Relaxed structures: SnZnO2

In SnZnO2, every Sn atom was replaced by Ge or Pb. Each began in the structure of SnZnO2, and the atoms and the lattice relaxed within its symmetry.

SnZnO2 (P4mm), unstable to distortion according to a learned potential, relaxed in r2SCAN+rVV10 (VASP):
{"group": "P4mm", "cell": {"a": 3.875, "c": 13.223}, "sites": [["O", "2c", 0, 0.5, 0.0065], ["O", "2c", 0, 0.5, 0.3368], ["O", "2c", 0, 0.5, 0.6651], ["Sn", "1a", 0, 0, 0.0928], ["Sn", "1b", 0.5, 0.5, 0.5841], ["Sn", "1b", 0.5, 0.5, 0.9206], ["Zn", "1a", 0, 0, 0.3076], ["Zn", "1a", 0, 0, 0.7043], ["Zn", "1b", 0.5, 0.5, 0.3737]]}

SnZnO2 (P4mm), unstable to distortion according to a learned potential, relaxed in LDA (CP2K):
{"group": "P4mm", "cell": {"a": 3.825, "c": 13.03}, "sites": [["O", "2c", 0, 0.5, 0.0046], ["O", "2c", 0, 0.5, 0.3369], ["O", "2c", 0, 0.5, 0.667], ["Sn", "1a", 0, 0, 0.0905], ["Sn", "1b", 0.5, 0.5, 0.5854], ["Sn", "1b", 0.5, 0.5, 0.9156], ["Zn", "1a", 0, 0, 0.3007], ["Zn", "1a", 0, 0, 0.7119], ["Zn", "1b", 0.5, 0.5, 0.3788]]}

GeZnO2 (P4mm), unstable to distortion according to a learned potential, relaxed in r2SCAN+rVV10 (VASP):
{"group": "P4mm", "cell": {"a": 3.774, "c": 12.168}, "sites": [["Ge", "1a", 0, 0, 0.0809], ["Ge", "1b", 0.5, 0.5, 0.5927], ["Ge", "1b", 0.5, 0.5, 0.9269], ["O", "2c", 0, 0.5, 0.0043], ["O", "2c", 0, 0.5, 0.3352], ["O", "2c", 0, 0.5, 0.6652], ["Zn", "1a", 0, 0, 0.2918], ["Zn", "1a", 0, 0, 0.7129], ["Zn", "1b", 0.5, 0.5, 0.3855]]}

GeZnO2 (P4mm), unstable to distortion according to a learned potential, relaxed in rev-vdW-DF2 (VASP):
{"group": "P4mm", "cell": {"a": 3.827, "c": 12.279}, "sites": [["Ge", "1a", 0, 0, 0.08], ["Ge", "1b", 0.5, 0.5, 0.5933], ["Ge", "1b", 0.5, 0.5, 0.9264], ["O", "2c", 0, 0.5, 0.0041], ["O", "2c", 0, 0.5, 0.3358], ["O", "2c", 0, 0.5, 0.6667], ["Zn", "1a", 0, 0, 0.2918], ["Zn", "1a", 0, 0, 0.7119], ["Zn", "1b", 0.5, 0.5, 0.3832]]}

GeZnO2 (P4mm), unstable to distortion according to a learned potential, relaxed in LDA (CP2K):
{"group": "P4mm", "cell": {"a": 3.742, "c": 12.007}, "sites": [["Ge", "1a", 0, 0, 0.0797], ["Ge", "1b", 0.5, 0.5, 0.5933], ["Ge", "1b", 0.5, 0.5, 0.9245], ["O", "2c", 0, 0.5, 0.0033], ["O", "2c", 0, 0.5, 0.3355], ["O", "2c", 0, 0.5, 0.6668], ["Zn", "1a", 0, 0, 0.287], ["Zn", "1a", 0, 0, 0.7165], ["Zn", "1b", 0.5, 0.5, 0.3875]]}

PbZnO2 (P4mm), relaxed in r2SCAN+rVV10 (VASP):
{"group": "P4mm", "cell": {"a": 3.972, "c": 13.049}, "sites": [["O", "2c", 0, 0.5, 0.3402], ["O", "2c", 0, 0.5, 0.6782], ["O", "2c", 0, 0.5, 0], ["Pb", "1a", 0, 0, 0.0904], ["Pb", "1b", 0.5, 0.5, 0.5856], ["Pb", "1b", 0.5, 0.5, 0.9066], ["Zn", "1a", 0, 0, 0.3192], ["Zn", "1a", 0, 0, 0.7071], ["Zn", "1b", 0.5, 0.5, 0.3545]]}

PbZnO2 (P4mm), relaxed in rev-vdW-DF2 (VASP):
{"group": "P4mm", "cell": {"a": 4.006, "c": 13.27}, "sites": [["O", "2c", 0, 0.5, 0.0002], ["O", "2c", 0, 0.5, 0.3395], ["O", "2c", 0, 0.5, 0.6785], ["Pb", "1a", 0, 0, 0.0894], ["Pb", "1b", 0.5, 0.5, 0.5868], ["Pb", "1b", 0.5, 0.5, 0.9078], ["Zn", "1a", 0, 0, 0.3152], ["Zn", "1a", 0, 0, 0.708], ["Zn", "1b", 0.5, 0.5, 0.3565]]}

PbZnO2 (P4mm), relaxed in LDA (CP2K):
{"group": "P4mm", "cell": {"a": 3.922, "c": 12.891}, "sites": [["O", "2c", 0, 0.5, 0.0003], ["O", "2c", 0, 0.5, 0.3391], ["O", "2c", 0, 0.5, 0.6779], ["Pb", "1a", 0, 0, 0.0892], ["Pb", "1b", 0.5, 0.5, 0.5867], ["Pb", "1b", 0.5, 0.5, 0.9081], ["Zn", "1a", 0, 0, 0.3101], ["Zn", "1a", 0, 0, 0.7091], ["Zn", "1b", 0.5, 0.5, 0.3623]]}

PbZnO2 (P4mm), held on the lattice of SnZnO2, relaxed in r2SCAN+rVV10 (VASP):
{"group": "P4mm", "cell": {"a": 3.874, "c": 13.217}, "sites": [["O", "2c", 0, 0.5, 0.3395], ["O", "2c", 0, 0.5, 0.6786], ["O", "2c", 0, 0.5, 0.9989], ["Pb", "1a", 0, 0, 0.0909], ["Pb", "1b", 0.5, 0.5, 0.5846], ["Pb", "1b", 0.5, 0.5, 0.9045], ["Zn", "1a", 0, 0, 0.3101], ["Zn", "1a", 0, 0, 0.7119], ["Zn", "1b", 0.5, 0.5, 0.3642]]}

PbZnO2 (P4mm), held on the lattice of SnZnO2, relaxed in rev-vdW-DF2 (VASP):
{"group": "P4mm", "cell": {"a": 3.925, "c": 13.357}, "sites": [["O", "2c", 0, 0.5, 0.3391], ["O", "2c", 0, 0.5, 0.6793], ["O", "2c", 0, 0.5, 0.9988], ["Pb", "1a", 0, 0, 0.0896], ["Pb", "1b", 0.5, 0.5, 0.5861], ["Pb", "1b", 0.5, 0.5, 0.9052], ["Zn", "1a", 0, 0, 0.3088], ["Zn", "1a", 0, 0, 0.7123], ["Zn", "1b", 0.5, 0.5, 0.3634]]}

PbZnO2 (P4mm), held on the lattice of SnZnO2, relaxed in LDA (CP2K):
{"group": "P4mm", "cell": {"a": 3.825, "c": 13.031}, "sites": [["O", "2c", 0, 0.5, 0.3383], ["O", "2c", 0, 0.5, 0.6784], ["O", "2c", 0, 0.5, 0.9991], ["Pb", "1a", 0, 0, 0.0896], ["Pb", "1b", 0.5, 0.5, 0.5859], ["Pb", "1b", 0.5, 0.5, 0.9058], ["Zn", "1a", 0, 0, 0.3027], ["Zn", "1a", 0, 0, 0.7145], ["Zn", "1b", 0.5, 0.5, 0.3699]]}
